Relaxed structures: Ge4Si

Films of Ge4Si with (100) faces were cut to different thicknesses. Hydrogen caps every broken bond. Indices refer to the conventional cell of the ordered crystal (C2/m). On the cubic axes of the simpler crystal in which Si and Ge aren't told apart, (100) is of the type {211}. The in-plane lattice was held at the bulk's, and all atoms relaxed.

Ge4Si (C2/m), relaxed in PBE (GPAW):
{"group": "C2/m", "cell": {"a": 13.362, "b": 4.035, "c": 9.874, "beta": 119.52}, "sites": [["Ge", "4i", 0.0015, 0, 0.6269], ["Ge", "4i", 0.1017, 0.5, 0.781], ["Ge", "4i", 0.1956, 0, 0.1681], ["Ge", "4i", 0.1998, 0, 0.4234], ["Si", "4i", 0.0964, 0.5, 0.0242]]}

The (100) surface of Ge4Si (C2/m), 5.8 Å film, hydrogen-capped, relaxed in PBE (GPAW):
18
Lattice="9.8739 0 0 0 4.0355 0 0 0 20.4909" pbc="T T F"
H 3.089 2.018 6.56
H 6.647 0.792 7.125
H 6.647 3.243 7.125
H 9.841 0 7.665
Ge 6.127 2.018 7.918
Ge 3.665 2.018 8.018
Ge 0.473 0 9.15
Si 2.892 0 9.136
Ge 6.99 2.018 10.221
Ge 9.467 2.018 10.27
Ge 6.111 0 11.341
Si 3.692 0 11.355
Ge 2.918 2.018 12.473
Ge 0.457 2.018 12.573
H 6.616 0 12.826
H 9.81 0.792 13.366
H 9.81 3.243 13.366
H 3.495 2.018 13.931

The (100) surface of Ge4Si (C2/m), 11.6 Å film, hydrogen-capped, relaxed in PBE (GPAW):
28
Lattice="9.8739 0 0 0 4.0355 0 0 0 26.3058" pbc="T T F"
H 3.067 2.018 6.59
H 6.645 0.79 7.144
H 6.645 3.245 7.144
H 0.011 0 7.624
Ge 6.117 2.018 7.932
Ge 3.66 2.018 8.043
Ge 0.474 0 9.124
Si 2.893 0 9.165
Ge 6.98 2.018 10.243
Ge 9.462 2.018 10.239
Si 3.691 0 11.394
Ge 6.126 0 11.414
Ge 2.915 2.018 12.541
Ge 0.421 2.018 12.569
Ge 9.455 0 13.737
Ge 6.961 0 13.765
Ge 3.75 2.018 14.891
Si 6.185 2.018 14.912
Ge 0.413 0 16.067
Ge 2.895 0 16.063
Si 6.982 2.018 17.141
Ge 9.401 2.018 17.182
Ge 6.216 0 18.263
Ge 3.759 0 18.374
H 9.865 2.018 18.682
H 3.23 1.227 19.161
H 3.23 2.808 19.161
H 6.809 0 19.716

The (100) surface of Ge4Si (C2/m), 17.4 Å film, hydrogen-capped, relaxed in PBE (GPAW):
38
Lattice="9.8739 0 0 0 4.0355 0 0 0 32.1208" pbc="T T F"
H 3.081 2.018 6.578
H 6.654 0.791 7.157
H 6.654 3.245 7.157
H 0.005 0 7.624
Ge 6.121 2.018 7.942
Ge 3.663 2.018 8.035
Ge 0.473 0 9.123
Si 2.893 0 9.155
Ge 9.463 2.018 10.24
Ge 6.981 2.018 10.255
Si 3.69 0 11.384
Ge 6.124 0 11.426
Ge 2.916 2.018 12.531
Ge 0.422 2.018 12.572
Ge 9.449 0 13.738
Ge 6.958 0 13.783
Ge 3.751 2.018 14.882
Si 6.187 2.018 14.938
Ge 2.889 0 16.046
Ge 0.404 0 16.075
Si 6.98 2.018 17.182
Ge 9.416 2.018 17.238
Ge 6.209 0 18.338
Ge 3.718 0 18.383
Ge 2.871 2.018 19.549
Ge 0.377 2.018 19.59
Ge 7.043 0 20.694
Si 9.477 0 20.737
Ge 3.704 2.018 21.88
Ge 6.186 2.018 21.866
Si 0.4 0 22.966
Ge 2.82 0 22.998
Ge 9.504 2.018 24.086
Ge 7.046 2.018 24.179
H 3.288 0 24.497
H 6.513 0.791 24.964
H 6.513 3.245 24.964
H 0.212 2.018 25.543
